Crystal record: K2TaSbO6 (P4/mmm)

This crystal was modelled from K2TaNbO6 (P4mm; itself made from KNbO3 by substitution) by replacing Nb by Sb.

Method
Structure relaxed by PBE in the program VASP. Also run on that structure: the hybrid HSE06@PBE (GPAW). Relaxed separately: the machine-learned potential MACE-MPA-0.

Computing times, on virtual CPUs of a shared server
Method | k-points | One run
PBE (VASP) | 7×7×4 | not given
HSE06@PBE (GPAW) | 4×4×2 | 3.4 min on 4 CPUs
MACE-MPA-0 | n/a | under 1 s on 1 CPU
One run is the wall time to compute the 10-atom cell from scratch, at fixed geometry with those k-points, plus any analysis of its bands, orbitals and charges, which differs between methods.

Structure
Tetragonal, P4/mmm (No. 123), with a = 4.028 Å, c = 8.022 Å
O 2f (0, 1/2, 0), 2g (0, 0, 0.250), 2e (0, 1/2, 1/2)
K 2h (1/2, 1/2, 0.251)
Sb 1b (0, 0, 1/2)
Ta 1a (0, 0, 0)

Ta has 6 O at 2.00 to 2.01 Å; Sb has 6 O at 2.01 Å.

Properties
Property | Method and value
Band gap (eV) | PBE gives 0.32, HSE06@PBE gives 1.87
Formation energy (eV/atom) | PBE gives −2.092
Volume per atom (Å³) | PBE gives 13.02, MACE-MPA-0 gives 13.05
Bulk modulus (GPa) | MACE-MPA-0 gives 157
Harmonic-mean electron mass (m_e) | PBE gives 0.212

In PBE the gap is indirect; the valence edge is mainly O p.

Stability
At 0 K, MACE-MPA-0 finds no imaginary vibration in a supercell of 40 atoms.